Relaxed structures: W3Si5C8

One point defect at a time was put into W3Si5C8: Si-on-C antisite (site 4 of 8); W vacancy (site 2 of 3); W vacancy (site 3 of 3). The perfect cell has 32 atoms. Its lattice was held, and the atoms relaxed.

A neutral Si-on-C antisite (site 4 of 8) in W3Si5C8 (Cm), 32-atom cell, relaxed in r2SCAN:
32
Lattice="0 6.3698 0 1.3662 -3.1849 -5.7206 -9.9021 -1.5924 0.1254" pbc="T T T"
Si -1.431 -3.18 -5.556
C -3.257 -3.184 -5.19
C -0.668 -1.556 -5.151
C -0.676 1.564 -5.142
C -3.276 0 -5.039
Si 1.076 -1.59 -4.64
Si -1.467 0 -4.581
Si 1.065 1.593 -4.631
C -5.854 -3.175 -3.817
C -5.925 -0.009 -3.813
C -8.396 -1.592 -3.693
C -8.369 1.594 -3.714
Si -4.114 -0.005 -3.198
Si -3.999 3.188 -3.201
Si -1.174 3.178 -3.168
W -6.594 -1.603 -2.827
C -1.243 -0.004 -2.766
W -6.557 1.604 -2.816
C -3.98 -1.594 -2.131
C -4.009 1.593 -2.14
W -9.099 -1.597 -1.695
W -9.02 1.595 -1.671
W -1.397 1.522 -1.504
W -1.416 4.841 -1.508
C -6.871 1.605 -0.697
C -6.877 4.767 -0.707
C -9.305 0.009 -0.408
Si -4.98 1.624 -0.42
C -9.333 3.173 -0.408
Si -4.98 4.746 -0.425
Si -7.498 -0.004 0.06
Si -7.536 3.19 0.06

A neutral Si-on-C antisite (site 4 of 8) in W3Si5C8 (Cm), 32-atom cell, relaxed in PBEsol:
32
Lattice="0 6.363 0 1.3894 -3.1815 -5.7295 -9.7915 -1.5908 0.1921" pbc="T T T"
C -3.201 -3.181 -5.178
C -0.646 -1.587 -5.118
C -0.653 1.599 -5.102
C -3.229 0.001 -5.025
Si 1.111 -1.591 -4.625
Si -1.418 0.002 -4.575
Si 1.101 1.595 -4.611
C -5.736 -3.171 -3.773
C -5.824 -0.01 -3.763
C -8.265 -1.591 -3.607
C -8.219 1.594 -3.633
Si -1.094 3.174 -3.274
Si -4.008 -0.006 -3.162
Si -3.864 3.185 -3.168
W -6.446 -1.607 -2.752
C -1.236 -0.006 -2.753
W -6.4 1.607 -2.739
C -3.879 -1.593 -2.082
C -3.898 1.591 -2.09
W -8.997 -1.597 -1.631
W -8.907 1.594 -1.614
W -1.419 1.545 -1.51
W -1.433 4.81 -1.512
C -6.828 1.605 -0.658
C -6.843 4.761 -0.665
C -9.241 0.012 -0.351
Si -4.939 1.63 -0.392
Si -4.944 4.735 -0.399
C -9.272 3.164 -0.347
Si -7.423 -0.003 0.12
Si -2.791 0.004 0.053
Si -7.467 3.186 0.124

A neutral W vacancy (site 2 of 3) in W3Si5C8 (Cm), 32-atom cell, relaxed in r2SCAN:
31
Lattice="0 6.3698 0 1.3662 -3.1849 -5.7206 -9.9021 -1.5924 0.1254" pbc="T T T"
C -0.645 -1.589 -5.259
C -0.653 1.586 -5.255
C -3.255 -3.176 -5.08
C -3.264 -0.01 -5.084
Si -1.461 -0.01 -4.663
Si -1.446 3.193 -4.651
Si -8.789 -3.205 -4.511
Si -8.796 0.018 -4.503
C -5.934 -3.155 -3.892
C -5.936 -0.027 -3.888
C -8.388 -1.594 -3.661
C -8.545 1.593 -3.599
Si -4.176 3.148 -3.251
Si -4.174 0.036 -3.25
W -6.503 -1.592 -2.948
C -1.258 0 -2.765
C -1.251 3.187 -2.741
C -3.869 -1.592 -2.152
C -3.786 1.592 -2.161
W -9.209 -1.592 -1.722
W -9.057 1.592 -1.697
W -1.552 1.6 -1.629
W -1.509 4.771 -1.61
C -6.796 -1.592 -0.814
C -6.871 1.595 -0.794
C -9.303 -0.016 -0.48
Si -4.982 1.592 -0.505
C -9.309 3.2 -0.472
Si -4.88 4.778 -0.417
Si -7.406 0.011 0.006
Si -7.409 3.176 0.009

A neutral W vacancy (site 2 of 3) in W3Si5C8 (Cm), 32-atom cell, relaxed in PBEsol:
31
Lattice="0 6.363 0 1.3894 -3.1815 -5.7295 -9.7915 -1.5908 0.1921" pbc="T T T"
C -0.601 -1.588 -5.267
C -0.615 1.585 -5.264
C -3.206 -3.17 -5.061
C -3.212 -0.012 -5.06
Si -1.399 -0.011 -4.654
Si -1.388 3.191 -4.646
Si -8.639 -3.202 -4.433
Si -8.649 0.017 -4.424
C -5.868 -3.171 -3.855
C -5.868 -0.008 -3.853
C -8.253 -1.593 -3.589
C -8.395 1.591 -3.528
Si -4.098 0.044 -3.221
Si -4.1 3.137 -3.223
W -6.356 -1.589 -2.882
C -1.21 -0.001 -2.755
C -1.221 3.186 -2.743
C -3.823 -1.592 -2.124
C -3.721 1.59 -2.121
W -9.037 -1.592 -1.651
W -8.942 1.591 -1.635
W -1.515 1.598 -1.623
W -1.482 4.766 -1.601
C -6.75 -1.59 -0.776
C -6.807 1.594 -0.769
Si -4.927 1.591 -0.477
C -9.225 -0.013 -0.424
C -9.235 3.193 -0.414
Si -4.83 4.772 -0.386
Si -7.333 0.011 0.051
Si -7.338 3.174 0.053

A neutral W vacancy (site 3 of 3) in W3Si5C8 (Cm), 32-atom cell, relaxed in r2SCAN:
31
Lattice="0 6.3698 0 1.3662 -3.1849 -5.7206 -9.9021 -1.5924 0.1254" pbc="T T T"
C -0.676 1.591 -5.251
C -0.69 -1.597 -5.243
C -3.248 -3.196 -5.013
C -3.245 0.003 -5.006
Si 1.072 -1.574 -4.727
Si 1.084 1.586 -4.709
Si -1.434 0.001 -4.602
Si -1.437 3.178 -4.594
C -5.915 -3.222 -3.9
C -5.921 0.038 -3.908
C -8.365 -1.59 -3.744
C -8.391 1.601 -3.736
Si -4.117 0.016 -3.199
Si -4.094 3.161 -3.193
W -6.523 -1.591 -2.893
W -6.693 1.594 -2.94
C -1.201 -0.013 -2.721
C -1.371 3.192 -2.701
C -4.082 -1.592 -2.144
C -3.873 1.578 -2.106
W -9.026 -1.576 -1.715
W -1.422 1.602 -1.582
W -1.329 4.755 -1.547
C -6.854 -1.589 -0.768
C -6.716 1.594 -0.806
C -9.367 0.029 -0.557
C -9.347 3.167 -0.552
Si -4.879 1.587 -0.375
Si -4.946 4.777 -0.364
Si -7.549 0.074 -0.094
Si -7.538 3.119 -0.097

A neutral W vacancy (site 3 of 3) in W3Si5C8 (Cm), 32-atom cell, relaxed in PBEsol:
31
Lattice="0 6.363 0 1.3894 -3.1815 -5.7295 -9.7915 -1.5908 0.1921" pbc="T T T"
C -0.663 -1.595 -5.251
C -0.652 1.592 -5.256
C -3.196 -3.192 -4.984
C -3.194 0.005 -4.981
Si 1.101 -1.575 -4.729
Si 1.11 1.582 -4.72
Si -1.382 0.004 -4.595
Si -1.382 3.175 -4.581
C -5.812 -3.206 -3.865
C -5.823 0.022 -3.881
C -8.245 -1.59 -3.669
C -8.254 1.596 -3.679
Si -4.021 0.014 -3.159
Si -3.987 3.161 -3.149
W -6.542 1.589 -2.886
W -6.399 -1.59 -2.839
C -1.188 -0.005 -2.722
C -1.36 3.19 -2.694
C -3.957 -1.587 -2.086
C -3.81 1.577 -2.062
W -8.927 -1.58 -1.655
W -1.419 1.599 -1.569
W -1.374 4.763 -1.55
C -6.644 1.59 -0.779
C -6.788 -1.59 -0.739
C -9.272 0.036 -0.504
C -9.267 3.154 -0.506
Si -4.816 1.585 -0.335
Si -4.888 4.772 -0.327
Si -7.457 3.109 -0.055
Si -7.459 0.073 -0.044
